Al3B3N4As2 (Amm2)

This crystal was modelled from Al3B3N4P2 (Amm2; itself made from BN by substitution) by replacing P by As.

VASP relaxed the cell in PBE+D3(BJ), with PBE PAW potentials (B, N, Al, As), a 520 eV cutoff, Gaussian smearing of 0.1 eV.

Computing times, on virtual CPUs of a shared server
Method | k-points | One run
PBE+D3(BJ) (VASP) | 11×11×5 | 5.3 min on 2 CPUs
One run is the wall time to compute the 12-atom cell from scratch, at fixed geometry with those k-points, plus any analysis of its bands, orbitals and charges, which differs between methods.

A machine-learned potential finds that this structure, once disturbed, distorts and gains at least 216 meV per atom. In PBE+D3(BJ), the valence edge lies off the points of symmetry and was only roughly located, which at times puts the hole mass 10% or more off.

The crystal is orthorhombic (Amm2). Its primitive cell in extended XYZ format, in Å:
12
Lattice="0 3.1215 0 0 -1.5608 -8.2273 -6.3493 0 0" pbc="T T T"
B 0 1.561 -7.633
B 0 0 -5.424
B -3.175 1.561 -0.64
N 0 1.561 -6.164
N -3.175 0 -7.461
N 0 0 -3.995
N -3.175 1.561 -4.844
Al -3.175 1.561 -6.61
Al -3.175 0 -4.033
Al 0 1.561 -2.983
As 0 1.561 -0.555
As -3.175 0 -1.764

Property | PBE+D3(BJ)
Band gap (eV) | 0.36
Formation energy (eV/atom) | −0.345
Volume per atom (Å³) | 13.59
Harmonic-mean electron mass (m_e) | 0.401
Harmonic-mean hole mass (m_e) | 0.45

In PBE+D3(BJ) the gap is indirect; the valence edge is mainly As p.